Relaxed structures: BaIr2In5

In BaIr2In5, every In atom was replaced by Ga, Cd, Sn or Tl. Each began in the structure of BaIr2In5, and the atoms and the lattice relaxed within its symmetry.

BaIr2In5 (Immm), relaxed in PBEsol (Quantum ESPRESSO):
{"group": "Immm", "cell": {"a": 4.322, "b": 7.814, "c": 11.072}, "sites": [["Ba", "2a", 0, 0, 0], ["In", "2d", 0, 0.5, 0], ["In", "8l", 0, 0.1982, 0.3447], ["Ir", "4j", 0, 0.5, 0.2325]]}

BaIr2Ga5 (Immm), unstable to distortion according to a learned potential, relaxed in PBEsol (Quantum ESPRESSO):
{"group": "Immm", "cell": {"a": 4.13, "b": 7.145, "c": 10.489}, "sites": [["Ba", "2a", 0, 0, 0], ["Ga", "2d", 0, 0.5, 0], ["Ga", "8l", 0, 0.1955, 0.341], ["Ir", "4j", 0, 0.5, 0.2256]]}

BaIr2Cd5 (Immm), relaxed in PBEsol (Quantum ESPRESSO):
{"group": "Immm", "cell": {"a": 4.325, "b": 8.137, "c": 10.156}, "sites": [["Ba", "2a", 0, 0, 0], ["Cd", "2d", 0, 0.5, 0], ["Cd", "8l", 0, 0.1828, 0.3376], ["Ir", "4j", 0, 0.5, 0.2591]]}

BaIr2Sn5 (Immm), relaxed in PBEsol (Quantum ESPRESSO):
{"group": "Immm", "cell": {"a": 4.427, "b": 7.547, "c": 11.763}, "sites": [["Ba", "2a", 0, 0, 0], ["Ir", "4j", 0, 0.5, 0.2123], ["Sn", "2d", 0, 0.5, 0], ["Sn", "8l", 0, 0.2107, 0.3439]]}

BaIr2Tl5 (Immm), relaxed in PBEsol (Quantum ESPRESSO):
{"group": "Immm", "cell": {"a": 4.402, "b": 7.923, "c": 11.508}, "sites": [["Ba", "2a", 0, 0, 0], ["Ir", "4j", 0, 0.5, 0.2271], ["Tl", "2d", 0, 0.5, 0], ["Tl", "8l", 0, 0.2072, 0.3493]]}

BaIr2Cd5 (Immm), held on the lattice of BaIr2In5, relaxed in r2SCAN (VASP):
{"group": "Immm", "cell": {"a": 4.425, "b": 7.846, "c": 11.256}, "sites": [["Ba", "2a", 0, 0, 0], ["Cd", "2d", 0, 0.5, 0], ["Cd", "8l", 0, 0.1869, 0.3344], ["Ir", "4j", 0, 0.5, 0.2386]]}

BaIr2Cd5 (Immm), held on the lattice of BaIr2In5, relaxed in PBEsol (Quantum ESPRESSO):
{"group": "Immm", "cell": {"a": 4.322, "b": 7.814, "c": 11.073}, "sites": [["Ba", "2a", 0, 0, 0], ["Cd", "2d", 0, 0.5, 0], ["Cd", "8l", 0, 0.1869, 0.3378], ["Ir", "4j", 0, 0.5, 0.2424]]}
